Monoclinic Cd2V3O8 from first principles

Cd2V3O8 was modelled from Ca2Sn3O8 (C2/m) by replacing Ca by Cd, then replacing Sn by V.

The geometry is from r2SCAN (VASP, 520 eV cutoff) under symmetry constraints. Single-point runs followed with the hybrid HSE06 (VASP). Values from PBEsol (VASP) and the machine-learned potential PET-OMat-S follow a separate relaxation.

Computing times, on virtual CPUs of a shared Intel Xeon server
Method | k-points | One run
r2SCAN (VASP) | 6×6×6 | 4.2 min on 12 CPUs
PBEsol (VASP) | 6×6×6 | 4.2 min on 4 CPUs
TPSS (VASP) | 6×6×6 | 7.2 min on 6 CPUs
SCAN+rVV10 (VASP) | 6×6×6 | 8.2 min on 6 CPUs
HSE06 (VASP) | 3×3×3 | 31 min on 16 CPUs
PET-OMat-S | n/a | under 1 s on 1 CPU
One run is the wall time to compute the 13-atom cell from scratch, at fixed geometry with those k-points, plus any analysis of its bands, orbitals and charges, which differs between methods. Semilocal runs correct the energies, forces and stresses of HSE06 (VASP) for a coarse k-mesh, and a single run's time leaves them out.

The HSE06 k-mesh is coarse, which can put its gap about 0.05 eV off. The density of states is a broadened average over interpolated bands, and can be 20% or more from the value at the Fermi level itself. The spins were started parallel, and another order may lie lower.

Property | Method and value
Band gap (eV) | r2SCAN gives 0.41, HSE06 gives 2.44, PBEsol gives 0.00
Formation energy (eV/atom) | r2SCAN gives −2.259, PBEsol gives −2.035
Spin moment per atom (μB) | r2SCAN gives 0.23, HSE06 gives 0.23, PBEsol gives 0.23
Volume per atom (Å³) | r2SCAN gives 11.80, PBEsol gives 11.51, PET-OMat-S gives 12.38
Bulk modulus (GPa) | PET-OMat-S gives 131
Density of states within 0.4 eV of E_F (states/eV per atom) | PBEsol gives 0.50

In r2SCAN the valence edge is mainly V d; the conduction edge is mainly V d.

At 0 K, PET-OMat-S finds no imaginary vibration in a supercell of 26 atoms.

The crystal is monoclinic (C2/m). Its primitive cell in POSCAR format:
Cd2V3O8
1.0
5.4909 -3.0483 0.0472
5.4909 3.0483 0.0472
-1.7674 0 4.5656
O Cd V
8 2 3
Direct
0.0981 0.0981 0.3921
0.9019 0.9019 0.6079
0.3971 0.3971 0.5519
0.6029 0.6029 0.4481
0.8859 0.3265 0.8866
0.1141 0.6735 0.1134
0.6735 0.1141 0.1134
0.3265 0.8859 0.8866
0.2779 0.2779 0.8385
0.7221 0.7221 0.1615
0 0 0
0.7302 0.2698 0.5
0.2698 0.7302 0.5